Relaxed structures: Nb3Mo3PbGe

A uniaxial stress strained Nb3Mo3PbGe along [0001]. Positive strain is tensile. Indices refer to the conventional cell of the ordered crystal (R3). On the cubic axes of the simpler crystal in which Nb and Mo aren't told apart, [0001] is of the type <111>. The atoms and the rest of the lattice relaxed, so that the only stress is the imposed one.

Nb3Mo3PbGe (R3), +1% uniaxial strain along [0001], relaxed in r2SCAN:
{"group": "R3", "cell": {"a": 7.245, "c": 9.012}, "sites": [["Ge", "3a", 0, 0, 0.2476], ["Mo", "9b", 0.0871, 0.4161, 0.1631], ["Nb", "9b", 0.0058, 0.7525, 0.0006], ["Pb", "3a", 0, 0, 0.7478]]}

Nb3Mo3PbGe (R3), +1% uniaxial strain along [0001], relaxed in PBEsol:
{"group": "R3", "cell": {"a": 7.196, "c": 8.944}, "sites": [["Ge", "3a", 0, 0, 0.2477], ["Mo", "9b", 0.0871, 0.4165, 0.1632], ["Nb", "9b", 0.0054, 0.752, 0.0005], ["Pb", "3a", 0, 0, 0.7479]]}

Nb3Mo3PbGe (R3), +1% uniaxial strain along [0001], relaxed in HSE06:
{"group": "R3", "cell": {"a": 7.208, "c": 8.971}, "sites": [["Ge", "3a", 0, 0, 0.248], ["Mo", "9b", 0.0867, 0.4154, 0.163], ["Nb", "9b", 0.0059, 0.7528, 0.0007], ["Pb", "3a", 0, 0, 0.7474]]}

Nb3Mo3PbGe (R3), +2% uniaxial strain along [0001], relaxed in r2SCAN:
{"group": "R3", "cell": {"a": 7.223, "c": 9.101}, "sites": [["Ge", "3a", 0, 0, 0.2471], ["Mo", "9b", 0.0881, 0.4169, 0.1634], ["Nb", "9b", 0.0063, 0.7533, 0.0004], ["Pb", "3a", 0, 0, 0.7481]]}

Nb3Mo3PbGe (R3), +2% uniaxial strain along [0001], relaxed in PBEsol:
{"group": "R3", "cell": {"a": 7.175, "c": 9.033}, "sites": [["Ge", "3a", 0, 0, 0.2471], ["Mo", "9b", 0.088, 0.4172, 0.1634], ["Nb", "9b", 0.0058, 0.7527, 0.0003], ["Pb", "3a", 0, 0, 0.7482]]}

Nb3Mo3PbGe (R3), +2% uniaxial strain along [0001], relaxed in HSE06:
{"group": "R3", "cell": {"a": 7.186, "c": 9.06}, "sites": [["Ge", "3a", 0, 0, 0.2474], ["Mo", "9b", 0.0876, 0.4162, 0.1632], ["Nb", "9b", 0.0063, 0.7534, 0.0005], ["Pb", "3a", 0, 0, 0.7478]]}

Nb3Mo3PbGe (R3), +3% uniaxial strain along [0001], relaxed in r2SCAN:
{"group": "R3", "cell": {"a": 7.202, "c": 9.19}, "sites": [["Ge", "3a", 0, 0, 0.2464], ["Mo", "9b", 0.0891, 0.4175, 0.1637], ["Nb", "9b", 0.0068, 0.754, 0.0002], ["Pb", "3a", 0, 0, 0.7484]]}

Nb3Mo3PbGe (R3), +3% uniaxial strain along [0001], relaxed in PBEsol:
{"group": "R3", "cell": {"a": 7.153, "c": 9.121}, "sites": [["Ge", "3a", 0, 0, 0.2465], ["Mo", "9b", 0.0889, 0.4179, 0.1637], ["Nb", "9b", 0.0063, 0.7534, 0.0002], ["Pb", "3a", 0, 0, 0.7484]]}

Nb3Mo3PbGe (R3), +3% uniaxial strain along [0001], relaxed in HSE06:
{"group": "R3", "cell": {"a": 7.166, "c": 9.149}, "sites": [["Ge", "3a", 0, 0, 0.2467], ["Mo", "9b", 0.0885, 0.4168, 0.1635], ["Nb", "9b", 0.0068, 0.7541, 0.0004], ["Pb", "3a", 0, 0, 0.7481]]}

Nb3Mo3PbGe (R3), +3% uniaxial strain along [0001], other dimensions held, relaxed in r2SCAN:
{"group": "R3", "cell": {"a": 7.268, "c": 9.19}, "sites": [["Ge", "3a", 0, 0, 0.2468], ["Mo", "9b", 0.0886, 0.417, 0.1633], ["Nb", "9b", 0.0067, 0.7537, 0.0005], ["Pb", "3a", 0, 0, 0.7482]]}

Nb3Mo3PbGe (R3), +3% uniaxial strain along [0001], other dimensions held, relaxed in PBEsol:
{"group": "R3", "cell": {"a": 7.219, "c": 9.121}, "sites": [["Ge", "3a", 0, 0, 0.2468], ["Mo", "9b", 0.0885, 0.4175, 0.1634], ["Nb", "9b", 0.0062, 0.7531, 0.0003], ["Pb", "3a", 0, 0, 0.7483]]}

Nb3Mo3PbGe (R3), +3% uniaxial strain along [0001], other dimensions held, relaxed in HSE06:
{"group": "R3", "cell": {"a": 7.229, "c": 9.149}, "sites": [["Ge", "3a", 0, 0, 0.2471], ["Mo", "9b", 0.0881, 0.4162, 0.1632], ["Nb", "9b", 0.0068, 0.754, 0.0006], ["Pb", "3a", 0, 0, 0.7478]]}
